Trigonal CaHgSe2 from first principles

This crystal was built from CaMgSe2 (R-3m) by replacing Mg by Hg.

How was it computed?
Structure relaxed by r2SCAN in the program VASP. Also run on that structure: the hybrid HSE06 (VASP). Relaxed separately: PBEsol (Quantum ESPRESSO).

Computing times, on virtual CPUs of a shared Intel Xeon server
Method | k-points | One run
r2SCAN (VASP) | 8×8×8 | not given
PBEsol (Quantum ESPRESSO) | 8×8×8 | 2.7 min on 1 CPU
GLLB-SC (GPAW) | 8×8×8 | not given
PBE0 (VASP) | 4×4×4 | not given
HSE06 (VASP) | 4×4×4 | not given
One run is the wall time to compute the 4-atom cell from scratch, at fixed geometry with those k-points, plus any analysis of its bands, orbitals and charges, which differs between methods.

A machine-learned potential finds that this structure, once disturbed, distorts and gains at least 94 meV per atom. Spin-orbit coupling is left out of the properties listed below, though the crystal holds Hg.

Where are the atoms?
{"space_group": "R-3m (No. 166, hexagonal axes)", "abc_angstrom": [4.197, 4.197, 19.869], "angles": [90, 90, 120], "sites": [["Hg", "3b", 0, 0, 0.5], ["Ca", "3a", 0, 0, 0], ["Se", "6c", 0, 0, 0.2472]]}

What is known of its stability?
At 0 K, PBEsol finds it unstable against strain, though local-orbital AM05 in the program SIESTA finds no imaginary vibration at the zone centre.

What does the calculation predict?
Property | r2SCAN | HSE06 | PBEsol
Band gap (eV) | 0.97 | 1.35 | 0.51
Formation energy (eV/atom) | −1.125 | n/a | −0.972
Volume per atom (Å³) | 25.26 | n/a | 24.37
Harmonic-mean electron mass (m_e) | 0.122 | n/a | 0.089
Harmonic-mean hole mass (m_e) | 0.41 | n/a | 0.35
Highest TO phonon at Γ (cm⁻¹) | n/a | n/a | 180

In r2SCAN the gap is indirect; the valence edge is mainly Se p; the conduction edge is mainly Hg s and Se s. PBE0 typically makes a semiconductor's gap 0.5 eV too wide. The hybrid PBE0 in the program VASP disagrees on the band gap, giving 1.98 eV.